Relaxed structures: La2NiRuO6

Films of La2NiRuO6 with (010) faces were cut to different thicknesses. Each has the bulk's composition, and bare surfaces. The in-plane lattice was held at the bulk's, and all atoms relaxed.

La2NiRuO6 (P21/c), spin-polarized, relaxed in r2SCAN:
{"group": "P2_1/c", "cell": {"a": 5.539, "b": 5.614, "c": 9.611, "beta": 124.5}, "sites": [["La", "4e", 0.2588, 0.5445, 0.251], ["Ni", "2a", 0, 0, 0], ["O", "4e", 0.1691, 0.52, 0.7518], ["O", "4e", 0.2557, 0.2048, 0.5382], ["O", "4e", 0.3401, 0.7118, 0.5499], ["Ru", "2d", 0.5, 0, 0.5]]}

La2NiRuO6 (P21/c), spin-polarized, relaxed in PBEsol:
{"group": "P2_1/c", "cell": {"a": 5.466, "b": 5.649, "c": 9.512, "beta": 125.04}, "sites": [["La", "4e", 0.2375, 0.5512, 0.2493], ["Ni", "2a", 0, 0, 0], ["O", "4e", 0.165, 0.7041, 0.9569], ["O", "4e", 0.2556, 0.2095, 0.9557], ["O", "4e", 0.3342, 0.521, 0.7518], ["Ru", "2d", 0.5, 0, 0.5]]}

La2NiRuO6 (P21/c), spin-polarized, relaxed in HSE06:
{"group": "P2_1/c", "cell": {"a": 5.521, "b": 5.631, "c": 9.596, "beta": 124.49}, "sites": [["La", "4e", 0.2596, 0.548, 0.2511], ["Ni", "2a", 0, 0, 0], ["O", "4e", 0.1678, 0.5237, 0.7532], ["O", "4e", 0.2583, 0.2001, 0.5399], ["O", "4e", 0.3446, 0.7114, 0.5504], ["Ru", "2d", 0.5, 0, 0.5]]}

The (010) surface of La2NiRuO6 (P21/c), 5.6 Å film, spin-polarized, relaxed in r2SCAN:
20
Lattice="5.5377 0.0332 0 0.0424 7.9227 0 0 0 18.1923" pbc="T T F"
O 1.148 0.126 6.633
O 0.973 3.838 6.817
La 0.229 5.864 7.537
Ru 2.676 0.076 7.708
O 3.164 2.02 7.77
La 0.112 2.018 7.861
Ni 2.635 3.902 7.876
O 2.504 5.944 7.891
O 4.464 7.709 8.583
O 4.438 4.288 8.841
O 1.648 0.31 9.351
O 1.674 3.731 9.61
O 5.251 2 10.302
La 2.902 5.996 10.332
Ni 5.425 7.88 10.317
O 0.416 5.965 10.422
Ru 5.466 4.054 10.484
La 2.977 1.919 10.655
O 3.763 7.815 11.375
O 3.938 4.104 11.559

The (010) surface of La2NiRuO6 (P21/c), 5.6 Å film, spin-polarized, relaxed in PBEsol (doubtful):
20
Lattice="5.4656 0.0001 0 -0.0047 7.7879 0 0 0 18.1923" pbc="T T F"
O 1.088 0.096 6.677
O 1.085 3.757 6.835
La 0.162 5.772 7.36
O 3.102 1.994 7.624
Ru 2.619 0.092 7.823
La 0.076 1.956 7.82
Ni 2.653 3.83 7.869
O 2.348 5.823 8.006
O 4.379 7.531 8.458
O 4.331 4.193 8.701
O 1.6 0.299 9.492
O 1.648 3.637 9.734
O 5.083 1.93 10.186
Ni 5.384 7.724 10.323
Ru 5.349 3.986 10.369
La 2.806 5.85 10.373
O 0.366 5.888 10.568
La 2.897 1.878 10.833
O 3.815 7.651 11.357
O 3.819 3.99 11.515

The (010) surface of La2NiRuO6 (P21/c), 5.6 Å film, spin-polarized, relaxed in HSE06 (doubtful):
20
Lattice="5.5219 0.0343 0 0.0439 7.9118 0 0 0 18.1923" pbc="T T F"
O 1.172 0.126 6.656
O 0.955 3.824 6.819
La 0.246 5.857 7.521
Ru 2.664 0.073 7.759
La 0.087 2.009 7.841
O 3.152 2.005 7.816
Ni 2.603 3.894 7.908
O 2.489 5.951 7.925
O 4.469 7.701 8.518
O 4.449 4.299 8.819
O 1.667 0.326 9.374
O 1.686 3.728 9.674
O 5.228 2.012 10.268
Ni 5.386 7.867 10.285
Ru 5.446 4.046 10.434
O 0.413 5.944 10.376
La 2.87 5.982 10.351
La 2.985 1.918 10.671
O 3.738 7.797 11.374
O 3.955 4.1 11.536

The (010) surface of La2NiRuO6 (P21/c), 8.5 Å film, spin-polarized, relaxed in r2SCAN:
30
Lattice="5.5377 0.0332 0 0.0424 7.9227 0 0 0 21.0172" pbc="T T F"
O 1.102 0.174 6.688
O 0.891 3.856 6.76
La 0.13 5.868 7.496
O 3.172 2.011 7.595
Ru 2.657 0.118 7.727
Ni 2.607 3.908 7.762
La 0.049 2.073 7.88
O 2.411 5.972 7.86
O 4.418 4.288 8.819
O 4.4 7.7 8.781
O 1.651 0.326 9.391
O 1.695 3.689 9.473
La 2.868 5.944 10.213
Ni 0 0 10.509
O 5.179 2.061 10.495
Ru 0.021 3.961 10.509
O 0.401 5.895 10.523
La 2.712 2.012 10.805
O 3.885 4.266 11.544
O 3.929 7.63 11.626
O 1.18 0.256 12.236
O 1.162 3.668 12.198
La 5.531 5.883 13.137
O 3.169 1.984 13.158
Ni 2.973 4.048 13.255
Ru 2.924 7.838 13.29
O 2.408 5.945 13.422
La 5.45 2.088 13.521
O 4.689 4.1 14.258
O 4.478 7.782 14.329

The (010) surface of La2NiRuO6 (P21/c), 8.5 Å film, spin-polarized, relaxed in PBEsol (doubtful):
30
Lattice="5.4656 0.0001 0 -0.0047 7.7879 0 0 0 21.0172" pbc="T T F"
O 0.975 0.123 6.721
O 0.972 3.751 6.817
O 3.109 1.96 7.481
La 0.104 5.772 7.462
Ru 2.604 0.126 7.73
O 2.491 5.867 7.702
Ni 2.61 3.778 7.765
La 0.043 1.971 7.94
O 4.34 4.164 8.795
O 4.321 7.523 8.758
O 1.66 0.325 9.41
O 1.647 3.575 9.487
La 2.835 5.831 10.109
Ni 0 0 10.509
O 5.041 1.951 10.513
Ru -0.002 3.894 10.509
O 0.42 5.837 10.505
La 2.626 1.957 10.908
O 3.814 4.213 11.53
O 3.801 7.463 11.607
O 1.121 3.624 12.222
O 1.14 0.265 12.26
La 5.418 5.817 13.078
O 2.97 1.921 13.315
Ni 2.851 4.01 13.252
Ru 2.857 7.662 13.287
O 2.352 5.828 13.536
La 5.357 2.016 13.555
O 4.489 4.037 14.2
O 4.486 7.665 14.296

The (010) surface of La2NiRuO6 (P21/c), 8.5 Å film, spin-polarized, relaxed in HSE06:
30
Lattice="5.5219 0.0343 0 0.0439 7.9118 0 0 0 21.0172" pbc="T T F"
O 1.123 0.173 6.7
O 0.88 3.833 6.744
La 0.149 5.84 7.469
O 3.197 1.99 7.6
Ru 2.651 0.103 7.738
Ni 2.602 3.882 7.751
O 2.403 5.963 7.844
La 0.042 2.065 7.887
O 4.397 7.653 8.741
O 4.431 4.306 8.821
O 1.68 0.338 9.388
O 1.691 3.68 9.475
La 2.872 5.919 10.195
Ni 0 0 10.509
O 5.146 2.078 10.457
Ru 0.022 3.956 10.509
O 0.42 5.868 10.56
La 2.694 2.027 10.823
O 3.875 4.266 11.542
O 3.886 7.608 11.629
O 1.135 3.64 12.196
O 1.169 0.293 12.276
La 5.524 5.881 13.131
O 3.163 1.983 13.173
Ni 2.964 4.064 13.267
Ru 2.915 7.843 13.279
O 2.369 5.956 13.417
La 5.417 2.107 13.549
O 4.686 4.113 14.273
O 4.443 7.773 14.317

The (010) surface of La2NiRuO6 (P21/c), 11.3 Å film, spin-polarized, relaxed in r2SCAN:
40
Lattice="5.5377 0.0332 0 0.0424 7.9227 0 0 0 23.8421" pbc="T T F"
O 1.112 0.163 6.702
O 0.897 3.853 6.802
La 0.158 5.871 7.536
O 3.184 2.016 7.598
Ru 2.674 0.111 7.726
Ni 2.62 3.894 7.789
La 0.052 2.058 7.906
O 2.442 5.963 7.878
O 4.419 7.694 8.757
O 4.408 4.318 8.888
O 1.701 0.342 9.398
O 1.673 3.664 9.496
La 2.916 5.948 10.244
O 5.146 2.018 10.441
Ru 0.036 3.94 10.531
O 0.473 5.916 10.517
Ni 0.053 7.92 10.463
La 2.791 1.983 10.835
O 3.985 4.243 11.676
O 3.982 7.58 11.666
O 1.195 0.265 12.166
O 1.192 3.602 12.176
La 0.044 5.928 13.007
O 3.221 1.972 13.325
Ru 2.826 7.918 13.311
Ni 2.801 3.975 13.379
O 2.399 5.962 13.401
La 0.126 1.97 13.598
O 4.463 7.642 14.346
O 4.491 4.32 14.444
O 1.618 0.34 14.954
O 1.629 3.716 15.085
La 2.842 6.036 15.936
O 5.19 2.018 15.964
Ru 5.464 4.089 16.116
Ni 5.41 7.872 16.053
O 0.437 5.96 16.244
La 2.906 1.926 16.306
O 3.687 7.831 17.04
O 3.902 4.141 17.14

The (010) surface of La2NiRuO6 (P21/c), 11.3 Å film, spin-polarized, relaxed in PBEsol (doubtful):
40
Lattice="5.4656 0.0001 0 -0.0047 7.7879 0 0 0 23.8421" pbc="T T F"
O 1.005 0.122 6.716
O 1.044 3.765 6.822
O 3.138 1.977 7.466
La 0.134 5.787 7.504
Ru 2.637 0.139 7.729
Ni 2.659 3.796 7.762
O 2.465 5.872 7.788
La 0.08 1.975 7.887
O 4.322 4.172 8.783
O 4.345 7.527 8.752
O 1.706 0.299 9.421
O 1.631 3.549 9.5
La 2.843 5.842 10.175
O 5.01 1.946 10.351
Ni 5.444 0.026 10.463
Ru 5.436 3.856 10.481
O 0.405 5.823 10.475
La 2.685 1.955 10.912
O 3.836 4.205 11.655
O 3.789 7.46 11.676
O 1.106 0.311 12.187
O 1.059 3.566 12.166
La 5.415 5.849 12.93
O 3.14 1.929 13.367
Ni 2.709 3.92 13.379
Ru 2.701 7.749 13.361
O 2.274 5.84 13.491
La 0.113 1.948 13.667
O 4.362 7.443 14.342
O 4.436 4.193 14.421
O 1.591 0.278 15.059
O 1.614 3.633 15.09
La 2.81 5.869 15.955
O 5.201 1.978 16.054
Ru 5.368 4.033 16.113
Ni 5.389 7.69 16.08
La 2.869 1.893 16.338
O 0.403 5.871 16.376
O 3.774 7.659 17.02
O 3.736 4.016 17.126

The (010) surface of La2NiRuO6 (P21/c), 11.3 Å film, spin-polarized, relaxed in HSE06:
40
Lattice="5.5219 0.0343 0 0.0439 7.9118 0 0 0 23.8421" pbc="T T F"
O 1.124 0.155 6.702
O 0.879 3.832 6.791
La 0.166 5.842 7.513
O 3.192 1.995 7.596
Ru 2.661 0.097 7.726
Ni 2.611 3.875 7.783
La 0.035 2.038 7.899
O 2.426 5.957 7.869
O 4.409 7.656 8.711
O 4.408 4.337 8.89
O 1.727 0.355 9.389
O 1.632 3.656 9.495
La 2.909 5.957 10.23
O 5.108 2.025 10.379
Ni 0.003 0.006 10.462
Ru 0.033 3.944 10.529
O 0.503 5.916 10.571
La 2.789 1.999 10.833
O 4.001 4.275 11.656
O 3.955 7.564 11.666
O 1.218 0.302 12.186
O 1.172 3.591 12.176
La 0.05 5.938 13.009
O 3.242 1.978 13.271
Ru 2.816 7.917 13.314
Ni 2.786 3.979 13.38
O 2.369 5.964 13.463
La 0.126 1.984 13.612
O 4.415 7.629 14.347
O 4.51 4.328 14.453
O 1.625 0.364 14.952
O 1.626 3.683 15.131
La 2.818 6.011 15.943
O 5.165 2.018 15.973
Ru 5.443 4.07 16.116
Ni 5.394 7.848 16.059
O 0.453 5.934 16.246
La 2.905 1.903 16.329
O 3.907 4.128 17.14
O 3.662 7.805 17.051
